Relaxed structures: GaAlS3

Biaxial strain was applied to GaAlS3 in the (001) plane. Positive strain is tensile. Indices refer to the conventional cell of the ordered crystal (Cc). The atoms and the rest of the lattice relaxed, so that the only stress is the imposed one.

GaAlS3 (Cc), -1.5% biaxial strain in the (001) plane, relaxed in r2SCAN (VASP):
{"group": "Cc", "cell": {"a": 11.091, "b": 6.369, "c": 7.036, "beta": 120.84}, "sites": [["Al", "4a", 0.2967, 0.4307, 0.8813], ["Ga", "4a", 0.4552, 0.0994, 0.3704], ["S", "4a", 0.1624, 0.4139, 0.501], ["S", "4a", 0.3249, 0.0854, 0.9879], ["S", "4a", 0.4997, 0.4168, 0.5104]]}

GaAlS3 (Cc), -1.5% biaxial strain in the (001) plane, relaxed in PBEsol (VASP):
{"group": "Cc", "cell": {"a": 10.966, "b": 6.308, "c": 6.982, "beta": 120.82}, "sites": [["Al", "4a", 0.2974, 0.4302, 0.8829], ["Ga", "4a", 0.4556, 0.0987, 0.3717], ["S", "4a", 0.0047, 0.0798, 0.0102], ["S", "4a", 0.1612, 0.4042, 0.4988], ["S", "4a", 0.3201, 0.0806, 0.9874]]}

GaAlS3 (Cc), -0.75% biaxial strain in the (001) plane, relaxed in r2SCAN (VASP):
{"group": "Cc", "cell": {"a": 11.176, "b": 6.417, "c": 7.034, "beta": 121.08}, "sites": [["Al", "4a", 0.2969, 0.4316, 0.8817], ["Ga", "4a", 0.4553, 0.0995, 0.3701], ["S", "4a", 0.1623, 0.4169, 0.5007], ["S", "4a", 0.3263, 0.0876, 0.9865], ["S", "4a", 0.4983, 0.4143, 0.512]]}

GaAlS3 (Cc), -0.75% biaxial strain in the (001) plane, relaxed in PBEsol (VASP):
{"group": "Cc", "cell": {"a": 11.05, "b": 6.356, "c": 6.98, "beta": 121.04}, "sites": [["Al", "4a", 0.2976, 0.431, 0.8832], ["Ga", "4a", 0.4556, 0.0988, 0.3715], ["S", "4a", 0.0032, 0.0821, 0.0118], ["S", "4a", 0.1611, 0.4072, 0.4983], ["S", "4a", 0.3215, 0.0827, 0.9861]]}

GaAlS3 (Cc), +0.75% biaxial strain in the (001) plane, relaxed in r2SCAN (VASP):
{"group": "Cc", "cell": {"a": 11.344, "b": 6.514, "c": 7.03, "beta": 121.54}, "sites": [["Al", "4a", 0.2972, 0.4334, 0.8818], ["Ga", "4a", 0.4553, 0.0996, 0.3698], ["S", "4a", 0.1621, 0.4234, 0.4995], ["S", "4a", 0.3292, 0.0922, 0.9839], ["S", "4a", 0.4952, 0.4089, 0.5161]]}

GaAlS3 (Cc), +0.75% biaxial strain in the (001) plane, relaxed in PBEsol (VASP):
{"group": "Cc", "cell": {"a": 11.217, "b": 6.452, "c": 6.978, "beta": 121.51}, "sites": [["Al", "4a", 0.298, 0.4328, 0.8839], ["Ga", "4a", 0.4556, 0.099, 0.3708], ["S", "4a", 0.0002, 0.0873, 0.0155], ["S", "4a", 0.1608, 0.4137, 0.4975], ["S", "4a", 0.3244, 0.0872, 0.9832]]}

GaAlS3 (Cc), +1.5% biaxial strain in the (001) plane, relaxed in r2SCAN (VASP):
{"group": "Cc", "cell": {"a": 11.429, "b": 6.563, "c": 7.025, "beta": 121.72}, "sites": [["Al", "4a", 0.2973, 0.434, 0.8815], ["Ga", "4a", 0.4554, 0.1004, 0.3694], ["S", "4a", 0.1619, 0.4271, 0.4988], ["S", "4a", 0.3308, 0.0945, 0.9826], ["S", "4a", 0.4935, 0.4064, 0.5188]]}

GaAlS3 (Cc), +1.5% biaxial strain in the (001) plane, relaxed in PBEsol (VASP):
{"group": "Cc", "cell": {"a": 11.3, "b": 6.5, "c": 6.973, "beta": 121.68}, "sites": [["Al", "4a", 0.2981, 0.4336, 0.8834], ["Ga", "4a", 0.4557, 0.0994, 0.3703], ["S", "4a", 0.1607, 0.4172, 0.4966], ["S", "4a", 0.326, 0.0898, 0.9818], ["S", "4a", 0.4985, 0.4096, 0.5189]]}

GaAlS3 (Cc), +1.5% biaxial strain in the (001) plane, other dimensions held, relaxed in r2SCAN (VASP):
{"group": "Cc", "cell": {"a": 11.429, "b": 6.563, "c": 7.06, "beta": 121.68}, "sites": [["Al", "4a", 0.297, 0.4342, 0.8813], ["Ga", "4a", 0.4552, 0.1001, 0.369], ["S", "4a", 0.1622, 0.4274, 0.4998], ["S", "4a", 0.3313, 0.0947, 0.9834], ["S", "4a", 0.4932, 0.4063, 0.5174]]}

GaAlS3 (Cc), +1.5% biaxial strain in the (001) plane, other dimensions held, relaxed in PBEsol (VASP):
{"group": "Cc", "cell": {"a": 11.3, "b": 6.5, "c": 7.007, "beta": 121.65}, "sites": [["Al", "4a", 0.2978, 0.4338, 0.8832], ["Ga", "4a", 0.4555, 0.0992, 0.37], ["S", "4a", 0.161, 0.4175, 0.4976], ["S", "4a", 0.3265, 0.0899, 0.9826], ["S", "4a", 0.4982, 0.4096, 0.5176]]}
